Relaxed structures: Cr3Se4

In Cr3Se4, every Se atom was replaced by S or Te. Each began in the structure of Cr3Se4, and the atoms and the lattice relaxed within its symmetry.

Cr3S4 (R-3), relaxed in PBEsol (Quantum ESPRESSO):
{"group": "R-3", "cell": {"a": 8.638, "c": 10.056}, "sites": [["Cr", "18f", 0.0161, 0.177, 0.3899], ["S", "6c", 0, 0, 0.2198], ["S", "18f", 0.019, 0.382, 0.2505]]}

Cr3Te4 (R-3), relaxed in r2SCAN (VASP):
{"group": "R-3", "cell": {"a": 10.062, "c": 11.044}, "sites": [["Cr", "18f", 0.0082, 0.143, 0.4069], ["Te", "6c", 0, 0, 0.2069], ["Te", "18f", 0.0182, 0.3737, 0.259]]}

Cr3Te4 (R-3), relaxed in PBEsol (Quantum ESPRESSO):
{"group": "R-3", "cell": {"a": 9.856, "c": 10.881}, "sites": [["Cr", "18f", 0.0103, 0.1465, 0.4049], ["Te", "6c", 0, 0, 0.2015], ["Te", "18f", 0.0103, 0.3697, 0.2577]]}

Cr3Te4 (R-3), held on the lattice of Cr3Se4, relaxed in r2SCAN (VASP):
{"group": "R-3", "cell": {"a": 9.302, "c": 10.635}, "sites": [["Cr", "18f", 0.0127, 0.1527, 0.4024], ["Te", "6c", 0, 0, 0.1957], ["Te", "18f", 0.0042, 0.6387, 0.7481]]}

Cr3Te4 (R-3), held on the lattice of Cr3Se4, relaxed in PBEsol (Quantum ESPRESSO):
{"group": "R-3", "cell": {"a": 9.041, "c": 10.477}, "sites": [["Cr", "18f", 0.0169, 0.1584, 0.3998], ["Te", "6c", 0, 0, 0.1926], ["Te", "18f", 0.0127, 0.6419, 0.7509]]}
